Tetragonal Zn6Te4SSe from first principles

This crystal was built from Cd6S5Se (P-4m2; itself made from CdS by substitution) by replacing Cd by Zn, then replacing 80% of the S by Te in an ordered pattern.

How was it computed?
Structure relaxed by PBEsol in our DFT code. Also run on that structure: the hybrid PBE0@PBE (GPAW). Relaxed separately: the machine-learned potential PET-OMAD-S.

Computing times, on virtual CPUs of a shared Intel Xeon (Granite Rapids) server
Method | k-points | One run
PBEsol (our DFT code) | 6×6×2 | 2.8 min on 1 CPU
PBE0@PBE (GPAW) | 4×4×1 | not given
PET-OMAD-S | n/a | under 1 s on 1 CPU
One run is the wall time to compute the 12-atom cell from scratch, at fixed geometry with those k-points, plus any analysis of its bands, orbitals and charges, which differs between methods.

Spin-orbit coupling is left out of the properties listed below, though the crystal holds Te. The formation energy's elemental references include the S8 molecule.

Where are the atoms?
The crystal is tetragonal (P-4m2). Its primitive cell in extended XYZ format, in Å:
12
Lattice="2.9483 0 2.9483 2.9483 0 -2.9483 0 17.5273 0" pbc="T T T"
S 2.948 0 0
Te 0 2.75 0
Te 2.948 5.863 0
Te 2.948 11.665 0
Te 0 14.777 0
Se 0 8.764 0
Zn 1.474 13.223 1.474
Zn 1.474 16.336 -1.474
Zn 1.474 1.191 1.474
Zn 1.474 4.304 -1.474
Zn 1.474 7.422 1.474
Zn 1.474 10.105 -1.474

What is known of its stability?
At 0 K, PET-OMAD-S finds no imaginary vibration in a supercell of 48 atoms. Its PBEsol energy of mixing from Zn6S5Se and Zn6Te5Se in the P-4m2 structure is +25 meV/atom.

What does the calculation predict?
Property | Method and value
Band gap (eV) | PBEsol gives 1.03, PBE0@PBE gives 2.71
Formation energy (eV/atom) | PBEsol gives −0.482, PET-OMAD-S gives −0.485
Volume per atom (Å³) | PBEsol gives 25.39, PET-OMAD-S gives 25.47
Bulk modulus (GPa) | PET-OMAD-S gives 55

In PBEsol the gap is direct; the valence edge is mainly Te p; the conduction edge is mainly Zn s and Te s.